Relaxed structures: Ga2AlPAs2

In Ga2AlPAs2, every P atom was replaced by N or Sb. Each began in the structure of Ga2AlPAs2, and the atoms and the lattice relaxed within its symmetry.

Ga2AlPAs2 (Cm), relaxed in r2SCAN (our DFT code):
{"group": "Cm", "cell": {"a": 13.13, "b": 3.96, "c": 5.599, "beta": 115.22}, "sites": [["Al", "2a", 0.329, 0, 0.3338], ["As", "2a", 0.0006, 0.5, 0.7502], ["As", "2a", 0.3327, 0.5, 0.0822], ["Ga", "2a", 0.0045, 0, 0.0101], ["Ga", "2a", 0.1666, 0.5, 0.6562], ["P", "2a", 0.1666, 0, 0.4175]]}

Ga2AlPAs2 (Cm), relaxed in BLYP (our DFT code):
{"group": "Cm", "cell": {"a": 13.481, "b": 4.068, "c": 5.749, "beta": 115.21}, "sites": [["Al", "2a", 0.3286, 0, 0.3336], ["As", "2a", 0.3327, 0.5, 0.0861], ["As", "2a", 0.4995, 0, 0.7475], ["Ga", "2a", 0.0045, 0, 0.0101], ["Ga", "2a", 0.167, 0.5, 0.6564], ["P", "2a", 0.1678, 0, 0.4164]]}

Ga2AlPAs2 (Cm), relaxed in SOGGA11 (VASP):
{"group": "Cm", "cell": {"a": 13.131, "b": 3.965, "c": 5.601, "beta": 115.2}, "sites": [["Al", "2a", 0.3286, 0, 0.3336], ["As", "2a", 0.3326, 0.5, 0.0833], ["As", "2a", 0.5, 0, 0.7488], ["Ga", "2a", 0.005, 0, 0.0109], ["Ga", "2a", 0.1665, 0.5, 0.6552], ["P", "2a", 0.1673, 0, 0.4182]]}

Ga2AlPAs2 (Cm), relaxed in LDA (CP2K):
{"group": "Cm", "cell": {"a": 13.02, "b": 3.926, "c": 5.552, "beta": 115.22}, "sites": [["Al", "2a", 0.3289, 0, 0.3337], ["As", "2a", 0.0005, 0.5, 0.75], ["As", "2a", 0.3327, 0.5, 0.0823], ["Ga", "2a", 0.0048, 0, 0.0105], ["Ga", "2a", 0.1665, 0.5, 0.6558], ["P", "2a", 0.1666, 0, 0.4177]]}

Ga2AlNAs2 (Cm), relaxed in PBEsol (VASP):
{"group": "Cm", "cell": {"a": 12.372, "b": 3.733, "c": 5.195, "beta": 114.57}, "sites": [["Al", "2a", 0.3052, 0, 0.3429], ["As", "2a", 0.0021, 0.5, 0.7465], ["As", "2a", 0.3312, 0.5, 0.0786], ["Ga", "2a", 0.0258, 0, 0.0584], ["Ga", "2a", 0.1676, 0.5, 0.6088], ["N", "2a", 0.1682, 0, 0.4147]]}

Ga2AlNAs2 (Cm), relaxed in SOGGA11 (VASP):
{"group": "Cm", "cell": {"a": 12.379, "b": 3.744, "c": 5.162, "beta": 114.39}, "sites": [["Al", "2a", 0.3039, 0, 0.3433], ["As", "2a", 0.0016, 0.5, 0.7437], ["As", "2a", 0.3306, 0.5, 0.0789], ["Ga", "2a", 0.027, 0, 0.0624], ["Ga", "2a", 0.1677, 0.5, 0.6016], ["N", "2a", 0.1691, 0, 0.4202]]}

Ga2AlNAs2 (Cm), relaxed in LDA (CP2K):
{"group": "Cm", "cell": {"a": 12.27, "b": 3.706, "c": 5.157, "beta": 114.54}, "sites": [["Al", "2a", 0.3053, 0, 0.3423], ["As", "2a", 0.0016, 0.5, 0.7457], ["As", "2a", 0.3312, 0.5, 0.0803], ["Ga", "2a", 0.0254, 0, 0.0572], ["Ga", "2a", 0.1678, 0.5, 0.6097], ["N", "2a", 0.1686, 0, 0.4148]]}

Ga2AlSbAs2 (Cm), relaxed in r2SCAN (our DFT code):
{"group": "Cm", "cell": {"a": 13.662, "b": 4.122, "c": 5.825, "beta": 115.15}, "sites": [["Al", "2a", 0.3425, 0, 0.3558], ["As", "2a", 0.335, 0.5, 0.5847], ["As", "2a", 0.4982, 0, 0.2478], ["Ga", "2a", 0.1661, 0.5, 0.6423], ["Ga", "2a", 0.4916, 0.5, 0.0023], ["Sb", "2a", 0.1667, 0, 0.9171]]}

Ga2AlSbAs2 (Cm), relaxed in PBEsol (VASP):
{"group": "Cm", "cell": {"a": 13.647, "b": 4.119, "c": 5.82, "beta": 115.16}, "sites": [["Al", "2a", 0.3426, 0, 0.3559], ["As", "2a", 0.3349, 0.5, 0.5852], ["As", "2a", 0.4985, 0, 0.2475], ["Ga", "2a", 0.1661, 0.5, 0.6423], ["Ga", "2a", 0.4915, 0.5, 0.0024], ["Sb", "2a", 0.1664, 0, 0.9167]]}

Ga2AlSbAs2 (Cm), relaxed in BLYP (our DFT code):
{"group": "Cm", "cell": {"a": 14.071, "b": 4.245, "c": 6.002, "beta": 115.12}, "sites": [["Al", "2a", 0.3421, 0, 0.3545], ["As", "2a", 0.3349, 0.5, 0.5813], ["As", "2a", 0.4973, 0, 0.2492], ["Ga", "2a", 0.1664, 0.5, 0.6442], ["Ga", "2a", 0.4916, 0.5, 0.0015], ["Sb", "2a", 0.1677, 0, 0.9192]]}

Ga2AlSbAs2 (Cm), relaxed in SOGGA11 (VASP):
{"group": "Cm", "cell": {"a": 13.667, "b": 4.127, "c": 5.817, "beta": 115.06}, "sites": [["Al", "2a", 0.344, 0, 0.3588], ["As", "2a", 0.3351, 0.5, 0.5827], ["As", "2a", 0.4977, 0, 0.247], ["Ga", "2a", 0.1661, 0.5, 0.6396], ["Ga", "2a", 0.49, 0.5, 0.0022], ["Sb", "2a", 0.1671, 0, 0.9196]]}
